Relaxed structures: CaCdSi2O6

One point defect at a time was put into CaCdSi2O6: O vacancy (site 1 of 3); Cd-on-Ca antisite; Cd vacancy. The perfect cell has 40 atoms. Its lattice was held, and the atoms relaxed.

A neutral O vacancy (site 1 of 3) in CaCdSi2O6 (C2/c), 40-atom cell, relaxed in r2SCAN:
39
Lattice="-3.6833 -4.7151 -5.2301 -3.6833 4.7151 -5.2301 6.3983 -4.7151 -4.9649" pbc="T T T"
O -0.646 -5.667 -11.969
O -0.455 -2.243 -11.969
Cd -2.015 -3.834 -11.618
Si 0.849 -5.431 -11.376
O -3.471 -2.218 -11.204
O 1.71 -0.881 -11.083
O 1.619 -6.752 -10.922
O -0.774 -0.281 -10.209
O -1.298 -3.809 -9.459
Si 0.291 -4.026 -9.199
Ca -2.636 -1.881 -9.093
Si -4.799 0.872 -9.098
Si -0.567 0.843 -8.963
Cd 2.404 -0.92 -8.918
Ca 2.416 -6.609 -8.832
O 1.053 -2.698 -8.733
O 0.985 0.915 -8.547
O 0.481 -4.967 -7.749
O -4.625 -0.049 -7.687
O -1.48 0.254 -7.679
O 3.59 -4.503 -7.539
O -1.882 -2.195 -6.958
O -1.977 -5.61 -6.896
Si -0.431 -5.568 -6.469
Cd -3.384 -3.747 -6.486
Ca 1.65 -2.885 -6.458
Ca -3.288 1.923 -6.548
Si -1.256 -0.847 -6.41
Si 3.837 -5.579 -6.244
O 0.304 -0.955 -6.04
O -0.215 -4.549 -5.117
O -2.141 -0.238 -5.124
O -2.506 2.205 -4.392
O -2.657 -3.786 -4.323
O 2.452 -2.553 -4.305
Cd 1.032 -0.894 -3.854
Si -1.9 0.848 -3.846
O -0.464 -2.461 -3.442
O -0.352 0.928 -3.424

A neutral O vacancy (site 1 of 3) in CaCdSi2O6 (C2/c), 40-atom cell, relaxed in PBEsol:
39
Lattice="-3.6792 -4.7029 -5.2316 -3.6792 4.7029 -5.2316 6.389 -4.7029 -4.9649" pbc="T T T"
O -0.656 -5.659 -11.98
O -0.442 -2.258 -11.978
Cd -2.015 -3.827 -11.621
Si 0.842 -5.411 -11.373
O -3.466 -2.223 -11.194
O 1.72 -0.875 -11.08
O 1.621 -6.731 -10.902
O -0.785 -0.307 -10.192
O -1.309 -3.796 -9.465
Si 0.291 -4.018 -9.213
Ca -2.633 -1.883 -9.101
Si -4.791 0.877 -9.101
Si -0.57 0.844 -8.961
Cd 2.404 -0.917 -8.922
Ca 2.416 -6.597 -8.825
O 1.057 -2.688 -8.732
O 0.992 0.917 -8.545
O 0.492 -4.968 -7.761
O -4.611 -0.046 -7.685
O -1.493 0.277 -7.666
O 3.569 -4.482 -7.526
O -1.88 -2.196 -6.981
O -1.984 -5.596 -6.904
Ca -3.286 1.927 -6.554
Si -0.429 -5.557 -6.474
Cd -3.384 -3.727 -6.489
Ca 1.642 -2.87 -6.468
Si -1.26 -0.846 -6.409
Si 3.833 -5.572 -6.236
O 0.309 -0.958 -6.04
O -0.203 -4.527 -5.123
O -2.155 -0.258 -5.111
O -2.505 2.205 -4.412
O -2.662 -3.77 -4.331
O 2.447 -2.543 -4.332
Cd 1.035 -0.892 -3.858
Si -1.903 0.845 -3.843
O -0.463 -2.436 -3.431
O -0.346 0.93 -3.42

A neutral Cd-on-Ca antisite in CaCdSi2O6 (C2/c), 40-atom cell, relaxed in r2SCAN:
{"group": "C2", "cell": {"a": 12.794, "b": 9.43, "c": 10.085, "beta": 126.66}, "sites": [["Ca", "2b", 0, 0.3214, 0.5], ["Ca", "4c", 0.2492, 0.9291, 0.7486], ["Cd", "2a", 0, 0.2242, 0], ["Cd", "2a", 0, 0.837, 0], ["Cd", "2b", 0, 0.7208, 0.5], ["Cd", "4c", 0.2497, 0.0305, 0.2493], ["O", "4c", 0.0416, 0.0338, 0.1678], ["O", "4c", 0.0425, 0.5244, 0.667], ["O", "4c", 0.0441, 0.8945, 0.6779], ["O", "4c", 0.0477, 0.3895, 0.183], ["O", "4c", 0.117, 0.6486, 0.274], ["O", "4c", 0.1188, 0.1532, 0.7722], ["O", "4c", 0.132, 0.1022, 0.4777], ["O", "4c", 0.1367, 0.5865, 0.9781], ["O", "4c", 0.1945, 0.8501, 0.0689], ["O", "4c", 0.2069, 0.3592, 0.5734], ["O", "4c", 0.2078, 0.7241, 0.5826], ["O", "4c", 0.211, 0.2255, 0.0827], ["Si", "4c", 0.0054, 0.5321, 0.7939], ["Si", "4c", 0.0056, 0.038, 0.2957], ["Si", "4c", 0.2429, 0.7164, 0.454], ["Si", "4c", 0.2482, 0.2107, 0.9567]]}

A neutral Cd-on-Ca antisite in CaCdSi2O6 (C2/c), 40-atom cell, relaxed in PBEsol:
{"group": "C2", "cell": {"a": 12.792, "b": 9.406, "c": 10.072, "beta": 126.63}, "sites": [["Ca", "2b", 0, 0.3221, 0.5], ["Ca", "4c", 0.2491, 0.9284, 0.7486], ["Cd", "2a", 0, 0.2246, 0], ["Cd", "2a", 0, 0.8379, 0], ["Cd", "2b", 0, 0.7211, 0.5], ["Cd", "4c", 0.2498, 0.0305, 0.2495], ["O", "4c", 0.0425, 0.0344, 0.1677], ["O", "4c", 0.043, 0.5242, 0.6665], ["O", "4c", 0.0456, 0.8937, 0.6791], ["O", "4c", 0.0493, 0.3885, 0.1843], ["O", "4c", 0.1153, 0.6505, 0.2713], ["O", "4c", 0.1172, 0.1553, 0.7697], ["O", "4c", 0.1336, 0.1003, 0.4805], ["O", "4c", 0.1387, 0.5834, 0.9807], ["O", "4c", 0.1928, 0.8504, 0.0681], ["O", "4c", 0.2053, 0.3602, 0.5723], ["O", "4c", 0.2071, 0.7247, 0.5829], ["O", "4c", 0.2107, 0.2258, 0.0833], ["Si", "4c", 0.006, 0.5317, 0.7947], ["Si", "4c", 0.0063, 0.0378, 0.2966], ["Si", "4c", 0.2422, 0.7168, 0.453], ["Si", "4c", 0.2478, 0.2105, 0.9561]]}

A neutral Cd vacancy in CaCdSi2O6 (C2/c), 40-atom cell, spin-polarized, relaxed in r2SCAN:
{"group": "C2", "cell": {"a": 12.794, "b": 9.43, "c": 10.085, "beta": 126.66}, "sites": [["Ca", "2a", 0, 0.8185, 0], ["Ca", "2b", 0, 0.3266, 0.5], ["Ca", "4c", 0.2237, 0.4099, 0.2166], ["Cd", "2b", 0, 0.7186, 0.5], ["Cd", "4c", 0.2329, 0.0366, 0.2367], ["O", "4c", 0.0255, 0.3923, 0.1644], ["O", "4c", 0.0378, 0.0012, 0.1749], ["O", "4c", 0.0481, 0.5311, 0.671], ["O", "4c", 0.0518, 0.898, 0.6689], ["O", "4c", 0.1142, 0.1558, 0.768], ["O", "4c", 0.1152, 0.651, 0.2731], ["O", "4c", 0.1318, 0.1027, 0.4782], ["O", "4c", 0.1328, 0.6048, 0.984], ["O", "4c", 0.2057, 0.3605, 0.5731], ["O", "4c", 0.2089, 0.8615, 0.0728], ["O", "4c", 0.2105, 0.7248, 0.5837], ["O", "4c", 0.2136, 0.217, 0.0846], ["Si", "4c", 0.0049, 0.0366, 0.3006], ["Si", "4c", 0.0125, 0.5414, 0.7987], ["Si", "4c", 0.2401, 0.2166, 0.9499], ["Si", "4c", 0.2444, 0.7161, 0.4538]]}

A neutral Cd vacancy in CaCdSi2O6 (C2/c), 40-atom cell, spin-polarized, relaxed in PBEsol:
{"group": "C2", "cell": {"a": 12.792, "b": 9.406, "c": 10.072, "beta": 126.63}, "sites": [["Ca", "2a", 0, 0.8186, 0], ["Ca", "2b", 0, 0.3279, 0.5], ["Ca", "4c", 0.2179, 0.4075, 0.2125], ["Cd", "2b", 0, 0.7255, 0.5], ["Cd", "4c", 0.2336, 0.0362, 0.2383], ["O", "4c", 0.026, 0.3907, 0.1713], ["O", "4c", 0.0396, 0.0003, 0.1755], ["O", "4c", 0.0499, 0.5359, 0.6685], ["O", "4c", 0.0587, 0.8975, 0.6753], ["O", "4c", 0.1118, 0.1587, 0.7645], ["O", "4c", 0.1133, 0.6531, 0.2708], ["O", "4c", 0.133, 0.0997, 0.4803], ["O", "4c", 0.1345, 0.6037, 0.9856], ["O", "4c", 0.2048, 0.3604, 0.5747], ["O", "4c", 0.2087, 0.8632, 0.071], ["O", "4c", 0.21, 0.2149, 0.0829], ["O", "4c", 0.211, 0.7254, 0.5843], ["Si", "4c", 0.0045, 0.0345, 0.3007], ["Si", "4c", 0.0135, 0.5409, 0.7975], ["Si", "4c", 0.2384, 0.216, 0.9486], ["Si", "4c", 0.2441, 0.7151, 0.4527]]}
